Mo3Cr (P4/mmm)

The starting structure is a calculated one from the Alexandria database (agm004308576).

Method
r2SCAN: meta-GGA DFT (our DFT code), gave the structure
HSE06: hybrid DFT (our DFT code), at the r2SCAN geometry
PBEsol: plane-wave DFT (our DFT code), relaxed for itself
PET-OMat-S: machine-learned potential, relaxed for itself

Computing times, on virtual CPUs of a shared AMD EPYC server
Method | k-points | One run
r2SCAN (our DFT code) | 12×12×6 | 32 s on 1 CPU
r2SCAN (VASP) | 12×12×6 | not given
PBEsol (our DFT code) | 12×12×6 | 24 s on 1 CPU
r2SCAN (our DFT code, second run) | 12×12×6 | 20 s on 1 CPU
HSE06 (our DFT code) | 11×11×6 | 40 s on 4 CPUs
HISS (our DFT code) | 11×11×6 | 42 s on 4 CPUs
PET-OMat-S | n/a | under 1 s on 1 CPU
PBEsol+DMFT (w2dynamics) | 12×12×6 | not given
One run is the wall time to compute the 4-atom cell from scratch, at fixed geometry with those k-points, plus any analysis of its bands, orbitals and charges, which differs between methods. DMFT's k-points and times are for primitive cells, which can have fewer atoms, and one run covers its bands and all the iterations of its loop.

The properties listed below are for a state with no moment on Cr. HSE06 tends to make a metal's bands too wide and its moments too large, so a GGA is often nearer to measurement. The density of states is a broadened average over interpolated bands, and can be 20% or more from the value at the Fermi level itself.

Structure
data_Mo3Cr
_symmetry_space_group_name_H-M 'P4/mmm'
_symmetry_Int_Tables_number 123
_cell_length_a 3.083
_cell_length_b 3.083
_cell_length_c 6.158
_cell_angle_alpha 90
_cell_angle_beta 90
_cell_angle_gamma 90
loop_
_atom_site_label
_atom_site_fract_x
_atom_site_fract_y
_atom_site_fract_z
Cr1 0 0 0.5
Mo1 0 0 0
Mo2 0.5 0.5 0.2586

Stability
At 0 K, PBEsol finds no imaginary vibration at the zone centre. In r2SCAN it is unstable against its elements.

Properties
Property | Method and value
Formation energy (eV/atom) | r2SCAN gives 0.120, PBEsol gives 0.055, PET-OMat-S gives 0.058
Volume per atom (Å³) | r2SCAN gives 14.63, PBEsol gives 14.36, PET-OMat-S gives 14.79
Bulk modulus (GPa) | PBEsol gives 276, PET-OMat-S gives 238
Density of states at E_F (states/eV per atom) | r2SCAN gives 0.51, HSE06 gives 0.32, PBEsol gives 0.61
Shear modulus (GPa) | PBEsol gives 118, PET-OMat-S gives 102
Debye temperature from elasticity (K) | PBEsol gives 475, PET-OMat-S gives 444

It has no band gap in r2SCAN, and the states at the Fermi level are mainly Mo d and Cr d. It has none in HSE06 or HISS either. With 16×16×8 k-points in place of 12×12×6, r2SCAN gives a density of states at E_F of 0.58 states/eV per atom. Dynamical mean-field theory (PBEsol+DMFT in w2dynamics; U = 4.5 eV and J = 0.7 eV on Cr d; U = 3.2 eV and J = 0.53 eV on Mo d) describes the paramagnet at 600 K. Such results depend on U and J. The paramagnet is a Fermi liquid. It has a mass enhancement of 1.2 and no large unscreened d moment.